Computed properties of Lu2ScMg9 (P-3m1)

This crystal was built from Lu2ScIn9 (P-3m1; itself made from LuIn3 by substitution) by replacing In by Tl, then replacing Tl by Mg.

The geometry is from PBE (VASP, 500 eV cutoff) under symmetry constraints. Values from the machine-learned potential PET-OMAD-S follow a separate relaxation.

Computing times, on virtual CPUs of a shared server
Method | k-points | One run
PBE (VASP) | 6×6×4 | 5.2 min on 1 CPU
PET-OMAD-S | n/a | under 1 s on 1 CPU
One run is the wall time to compute the 12-atom cell from scratch, at fixed geometry with those k-points, plus any analysis of its bands, orbitals and charges, which differs between methods.

The density of states is a broadened average over interpolated bands, and can be 20% or more from the value at the Fermi level itself.

The crystal is trigonal (P-3m1). Its primitive cell in extended XYZ format, in Å:
12
Lattice="0 -5.6053 3.2362 0 5.6053 3.2362 -7.9316 0 0" pbc="T T T"
Sc 0 0 0
Mg -5.318 -0.926 4.868
Mg -2.613 0.926 4.868
Mg -2.613 3.753 3.236
Mg 0 -2.803 1.618
Mg -5.318 -0.926 1.604
Mg -5.318 -3.753 3.236
Mg -2.613 0.926 1.604
Mg 0 2.803 1.618
Mg 0 0 3.236
Lu -2.674 -1.868 3.236
Lu -5.257 1.868 3.236

At 0 K, local-orbital RPBE in the program SIESTA finds no imaginary vibration at the zone centre, though PET-OMAD-S finds it unstable against strain.

Method | Formation energy (eV/atom) | Volume per atom (Å³) | Density of states within 0.4 eV of E_F (states/eV per atom) | Highest phonon at Γ (cm⁻¹)
PBE | −0.024 | 23.98 | 0.80 | n/a
PET-OMAD-S | 0.009 | 23.32 | n/a | 242

It has no band gap in PBE, and the states at the Fermi level are mainly Lu d and Sc d.